Relaxed structures: As2Se3

In As2Se3, one As atom in 12 (6-fold site) was replaced by Pd or Au. All runs used one cell of 30 atoms, in which the atoms and the lattice relaxed.

Pd substituting for As (6-fold site) in As2Se3 (C2/m), 1 in 12, spin-polarized, relaxed in r2SCAN+rVV10:
30
Lattice="-6.7487 -5.5994 0.0189 -6.7487 5.5994 0.0189 0.8435 0 -9.4329" pbc="T T T"
Se -7.702 -1.837 -9.129
Se -0.908 0 -9.102
Se -7.702 1.837 -9.129
As -9.984 -1.85 -8.106
As -3.286 0 -8.146
As -9.984 1.85 -8.106
Se -5.73 -3.733 -6.676
Se -5.702 0 -6.678
Se -5.73 3.733 -6.676
Se -2.466 -1.874 -6.182
Se -9.227 0 -6.248
Se -2.466 1.874 -6.182
As -4.719 -1.886 -5.299
As -11.469 0 -5.303
As -4.719 1.886 -5.299
As -7.946 -1.918 -4.133
As -1.246 0 -4.126
As -7.946 1.918 -4.133
Se -10.135 -1.83 -3.124
Se -3.453 0 -3.139
Se -10.135 1.83 -3.124
Se -6.959 -3.741 -2.711
Se -6.959 3.741 -2.711
Se -7.171 0 -2.602
Pd -9.348 0 -1.398
As -2.6 -1.861 -1.279
As -2.6 1.861 -1.279
Se -4.969 -1.849 -0.301
Se -11.582 0 -0.302
Se -4.969 1.849 -0.301

Pd substituting for As (6-fold site) in As2Se3 (C2/m), 1 in 12, spin-polarized, relaxed in rVV10:
30
Lattice="-6.688 -5.7681 0.1485 -6.688 5.7681 0.1485 1.0165 0 -9.6312" pbc="T T T"
Se -0.667 0 -9.229
Se -7.415 -1.879 -9.148
Se -7.415 1.879 -9.148
As -3.139 0 -8.245
As -9.764 -1.909 -8.084
As -9.764 1.909 -8.084
Se -5.611 -3.845 -6.755
Se -5.582 0 -6.765
Se -5.611 3.845 -6.755
Se -2.29 -1.936 -6.232
Se -8.98 0 -6.163
Se -2.29 1.936 -6.232
As -4.606 -1.948 -5.326
As -4.606 1.948 -5.326
As -11.283 0 -5.2
As -1.129 0 -4.159
As -7.76 -1.97 -4.035
As -7.76 1.97 -4.035
Se -3.401 0 -3.167
Se -10.015 -1.879 -3.013
Se -10.015 1.879 -3.013
Se -6.774 -3.858 -2.566
Se -6.774 3.858 -2.566
Se -6.998 0 -2.46
As -2.522 -1.912 -1.231
Pd -9.236 0 -1.249
As -2.522 1.912 -1.231
Se -4.974 -1.902 -0.235
Se -4.974 1.902 -0.235
Se -11.517 0 -0.122

Au substituting for As (6-fold site) in As2Se3 (C2/m), 1 in 12, relaxed in r2SCAN+rVV10:
30
Lattice="-6.9083 -5.8109 -0.0953 -6.6475 5.5078 -0.0354 0.7235 -0.0274 -9.7121" pbc="T T T"
Se -7.944 -2.104 -9.646
Se -0.991 0.025 -9.563
Se -7.642 1.959 -9.147
As -10.165 -2.016 -8.502
As -3.723 -0.119 -8.447
As -9.915 1.736 -8.315
Se -5.862 -0.135 -7.168
Se -5.97 -3.856 -7.053
Se -9.293 -0.229 -6.667
Se -5.693 3.86 -6.711
Se -2.805 -2.07 -6.377
Se -2.468 1.753 -6.272
As -5.112 -1.953 -5.708
As -11.539 -0.085 -5.639
As -4.644 2.117 -5.214
As -8.259 -2.468 -4.726
As -1.362 -0.239 -4.184
As -7.87 1.632 -4.163
Se -10.465 -2.157 -3.713
Se -3.552 -0.175 -3.166
Se -7.232 -4.113 -3.145
Se -10.056 1.536 -3.147
Se -7.2 -0.276 -2.806
Se -6.888 3.508 -2.8
Au -9.354 -0.274 -1.547
As -2.731 1.672 -1.366
As -2.558 -1.917 -1.136
Se -11.583 -0.254 -0.403
Se -5.001 -1.908 -0.298
Se -5.044 1.774 -0.272

Au substituting for As (6-fold site) in As2Se3 (C2/m), 1 in 12, relaxed in rVV10:
30
Lattice="-6.7781 -5.9063 0.0549 -6.6203 5.7128 0.1406 0.9504 -0.0617 -9.7822" pbc="T T T"
Se -7.562 -2.115 -9.477
Se -0.691 0.001 -9.485
Se -7.334 2.001 -9.021
As -3.425 -0.105 -8.373
As -9.903 -2.079 -8.3
As -9.681 1.8 -8.164
Se -5.745 -3.944 -6.975
Se -5.649 -0.155 -7.049
Se -5.569 3.932 -6.751
Se -9.001 -0.171 -6.393
Se -2.485 -2.095 -6.316
Se -2.279 1.838 -6.304
As -4.853 -2.018 -5.573
As -11.317 -0.087 -5.383
As -4.491 2.091 -5.208
As -7.926 -2.295 -4.367
As -1.212 -0.144 -4.211
As -7.764 1.775 -4.082
Se -10.252 -2.178 -3.46
Se -3.469 -0.13 -3.205
Se -9.972 1.674 -2.974
Se -6.952 -4.095 -2.804
Se -6.731 3.675 -2.658
Se -7.038 -0.253 -2.639
Au -9.241 -0.191 -1.326
As -2.597 1.785 -1.28
As -2.477 -1.937 -1.093
Se -4.973 -1.934 -0.244
Se -11.529 -0.146 -0.164
Se -5.04 1.864 -0.174
